Relaxed structures: BiSb3Se3Te3

In BiSb3Se3Te3, every Bi atom was replaced by Sc, As or In. Each began in the structure of BiSb3Se3Te3, and the atoms and the lattice relaxed within its symmetry.

BiSb3Se3Te3 (Cm), relaxed in optB88-vdW (CP2K):
{"group": "Cm", "cell": {"a": 20.343, "b": 4.297, "c": 7.435, "beta": 97.27}, "sites": [["Bi", "2a", 0.1003, 0.5, 0.203], ["Sb", "2a", 0.1111, 0, 0.7013], ["Sb", "2a", 0.3901, 0, 0.8066], ["Sb", "2a", 0.4024, 0.5, 0.2936], ["Se", "2a", 0.1811, 0, 0.4016], ["Se", "2a", 0.1824, 0.5, 0.8892], ["Se", "2a", 0.3219, 0, 0.1069], ["Te", "2a", 0.0003, 0.5, 0.5036], ["Te", "2a", 0.0013, 0, 0.995], ["Te", "2a", 0.3092, 0.5, 0.5993]]}

ScSb3Se3Te3 (Cm), relaxed in PBE+D3(BJ) (VASP):
{"group": "Cm", "cell": {"a": 19.499, "b": 4.086, "c": 7.148, "beta": 96.85}, "sites": [["Sb", "2a", 0.1068, 0, 0.7067], ["Sb", "2a", 0.3972, 0, 0.8023], ["Sb", "2a", 0.3986, 0.5, 0.2938], ["Sc", "2a", 0.1038, 0.5, 0.2029], ["Se", "2a", 0.1726, 0, 0.3774], ["Se", "2a", 0.1794, 0.5, 0.9099], ["Se", "2a", 0.3196, 0, 0.1039], ["Te", "2a", 0.0046, 0.5, 0.4923], ["Te", "2a", 0.0087, 0, 0.0104], ["Te", "2a", 0.3087, 0.5, 0.6003]]}

ScSb3Se3Te3 (Cm), relaxed in optB88-vdW (CP2K):
{"group": "Cm", "cell": {"a": 20.047, "b": 4.19, "c": 7.336, "beta": 96.85}, "sites": [["Sb", "2a", 0.1066, 0, 0.7085], ["Sb", "2a", 0.3969, 0, 0.8027], ["Sb", "2a", 0.3985, 0.5, 0.2932], ["Sc", "2a", 0.1038, 0.5, 0.2043], ["Se", "2a", 0.17, 0, 0.3725], ["Se", "2a", 0.1772, 0.5, 0.9132], ["Se", "2a", 0.3211, 0, 0.1017], ["Te", "2a", 0.0052, 0.5, 0.4891], ["Te", "2a", 0.0106, 0, 0.0135], ["Te", "2a", 0.3101, 0.5, 0.6013]]}

AsSb3Se3Te3 (Cm), relaxed in PBE+D3(BJ) (VASP):
{"group": "Cm", "cell": {"a": 19.193, "b": 4.089, "c": 7.099, "beta": 97.17}, "sites": [["As", "2a", 0.1078, 0.5, 0.1967], ["Sb", "2a", 0.1054, 0, 0.703], ["Sb", "2a", 0.3942, 0.5, 0.2923], ["Sb", "2a", 0.3998, 0, 0.8028], ["Se", "2a", 0.179, 0, 0.3732], ["Se", "2a", 0.1827, 0.5, 0.9185], ["Se", "2a", 0.3156, 0, 0.1014], ["Te", "2a", 0.0034, 0.5, 0.4944], ["Te", "2a", 0.0086, 0, 0.0126], ["Te", "2a", 0.3036, 0.5, 0.6052]]}

AsSb3Se3Te3 (Cm), relaxed in optB88-vdW (CP2K):
{"group": "Cm", "cell": {"a": 19.935, "b": 4.198, "c": 7.319, "beta": 97.19}, "sites": [["As", "2a", 0.1143, 0.5, 0.1953], ["Sb", "2a", 0.0997, 0, 0.7057], ["Sb", "2a", 0.3884, 0.5, 0.2906], ["Sb", "2a", 0.4049, 0, 0.8019], ["Se", "2a", 0.1783, 0, 0.3714], ["Se", "2a", 0.1799, 0.5, 0.9179], ["Se", "2a", 0.3163, 0, 0.0996], ["Te", "2a", 0.0021, 0.5, 0.4956], ["Te", "2a", 0.0085, 0, 0.014], ["Te", "2a", 0.3077, 0.5, 0.608]]}

InSb3Se3Te3 (Cm), relaxed in PBE+D3(BJ) (VASP):
{"group": "Cm", "cell": {"a": 19.369, "b": 4.153, "c": 7.143, "beta": 97.78}, "sites": [["In", "2a", 0.1073, 0.5, 0.2016], ["Sb", "2a", 0.106, 0, 0.7041], ["Sb", "2a", 0.3965, 0.5, 0.2924], ["Sb", "2a", 0.3969, 0, 0.8038], ["Se", "2a", 0.1791, 0, 0.3889], ["Se", "2a", 0.1834, 0.5, 0.9003], ["Se", "2a", 0.3169, 0, 0.1016], ["Te", "2a", 0.0013, 0.5, 0.4982], ["Te", "2a", 0.006, 0, 0.0077], ["Te", "2a", 0.3067, 0.5, 0.6015]]}

InSb3Se3Te3 (Cm), relaxed in optB88-vdW (CP2K):
{"group": "Cm", "cell": {"a": 19.96, "b": 4.253, "c": 7.357, "beta": 97.59}, "sites": [["In", "2a", 0.1075, 0.5, 0.2023], ["Sb", "2a", 0.1054, 0, 0.7048], ["Sb", "2a", 0.3964, 0.5, 0.2917], ["Sb", "2a", 0.397, 0, 0.8035], ["Se", "2a", 0.1767, 0, 0.3864], ["Se", "2a", 0.1806, 0.5, 0.9014], ["Se", "2a", 0.3189, 0, 0.1008], ["Te", "2a", 0.0014, 0.5, 0.496], ["Te", "2a", 0.0073, 0, 0.0103], ["Te", "2a", 0.3088, 0.5, 0.6026]]}

InSb3Se3Te3 (Cm), held on the lattice of BiSb3Se3Te3, relaxed in PBE+D3(BJ) (VASP):
{"group": "Cm", "cell": {"a": 19.647, "b": 4.179, "c": 7.238, "beta": 97.09}, "sites": [["In", "2a", 0.1064, 0.5, 0.2012], ["Sb", "2a", 0.1043, 0, 0.7021], ["Sb", "2a", 0.3979, 0, 0.8059], ["Sb", "2a", 0.3984, 0.5, 0.2946], ["Se", "2a", 0.1763, 0, 0.3856], ["Se", "2a", 0.1795, 0.5, 0.8964], ["Se", "2a", 0.3207, 0, 0.105], ["Te", "2a", 0.0013, 0.5, 0.497], ["Te", "2a", 0.0056, 0, 0.0071], ["Te", "2a", 0.3096, 0.5, 0.6051]]}

InSb3Se3Te3 (Cm), held on the lattice of BiSb3Se3Te3, relaxed in optB88-vdW (CP2K):
{"group": "Cm", "cell": {"a": 20.346, "b": 4.297, "c": 7.434, "beta": 97.29}, "sites": [["In", "2a", 0.1058, 0.5, 0.2022], ["Sb", "2a", 0.1038, 0, 0.7036], ["Sb", "2a", 0.3982, 0, 0.8052], ["Sb", "2a", 0.399, 0.5, 0.2935], ["Se", "2a", 0.1732, 0, 0.3842], ["Se", "2a", 0.1765, 0.5, 0.8991], ["Se", "2a", 0.3234, 0, 0.103], ["Te", "2a", 0.0015, 0.5, 0.4951], ["Te", "2a", 0.0066, 0, 0.0093], ["Te", "2a", 0.3121, 0.5, 0.6049]]}
